Relaxed structures: ZnMn2Se4

In ZnMn2Se4, every Mn atom was replaced by Al, Sc or Cr. Each began in the structure of ZnMn2Se4, and the atoms and the lattice relaxed within its symmetry.

ZnAl2Se4 (Fd-3m), held on the lattice of ZnMn2Se4, relaxed in PBEsol (VASP):
{"group": "Fd-3m", "origin": 2, "cell": {"a": 10.452}, "sites": [["Al", "16c", 0, 0, 0], ["Se", "32e", 0.0085, 0.0085, 0.2415], ["Zn", "8b", 0.125, 0.125, 0.625]]}
